Relaxed structures: PbO2

Hydrostatic pressure was applied to PbO2. The atoms and the lattice relaxed at each pressure.

PbO2 (Pbcn), at 2 GPa, relaxed in r2SCAN (VASP):
{"group": "Pbcn", "cell": {"a": 5.052, "b": 5.901, "c": 5.456}, "sites": [["O", "8d", 0.2339, 0.0921, 0.0702], ["Pb", "4c", 0, 0.1829, 0.75]]}

PbO2 (Pbcn), at 2 GPa, relaxed in PBEsol (VASP):
{"group": "Pbcn", "cell": {"a": 5.076, "b": 5.857, "c": 5.439}, "sites": [["O", "8d", 0.2365, 0.0864, 0.066], ["Pb", "4c", 0, 0.1871, 0.75]]}

PbO2 (Pbcn), at 4 GPa, relaxed in r2SCAN (VASP):
{"group": "Pbcn", "cell": {"a": 5.053, "b": 5.841, "c": 5.421}, "sites": [["O", "8d", 0.2351, 0.0885, 0.0677], ["Pb", "4c", 0, 0.1869, 0.75]]}

PbO2 (Pbcn), at 4 GPa, relaxed in PBEsol (VASP):
{"group": "Pbcn", "cell": {"a": 5.09, "b": 5.773, "c": 5.394}, "sites": [["O", "8d", 0.2382, 0.0806, 0.0615], ["Pb", "4c", 0, 0.1939, 0.75]]}

PbO2 (Pbcn), at 6 GPa, relaxed in r2SCAN (VASP):
{"group": "Pbcn", "cell": {"a": 5.06, "b": 5.777, "c": 5.385}, "sites": [["O", "8d", 0.2364, 0.0843, 0.0646], ["Pb", "4c", 0, 0.1917, 0.75]]}

PbO2 (Pbcn), at 6 GPa, relaxed in PBEsol (VASP):
{"group": "Pbcn", "cell": {"a": 5.112, "b": 5.675, "c": 5.344}, "sites": [["O", "8d", 0.2402, 0.0732, 0.0549], ["Pb", "4c", 0, 0.2026, 0.75]]}

PbO2 (Pbcn), at 8 GPa, relaxed in r2SCAN (VASP):
{"group": "Pbcn", "cell": {"a": 5.073, "b": 5.704, "c": 5.345}, "sites": [["O", "8d", 0.2379, 0.0791, 0.0603], ["Pb", "4c", 0, 0.1978, 0.75]]}

PbO2 (Pbcn), at 8 GPa, relaxed in PBEsol (VASP):
{"group": "Pbcn", "cell": {"a": 5.137, "b": 5.568, "c": 5.29}, "sites": [["O", "8d", 0.2425, 0.0646, 0.0457], ["Pb", "4c", 0, 0.2135, 0.75]]}
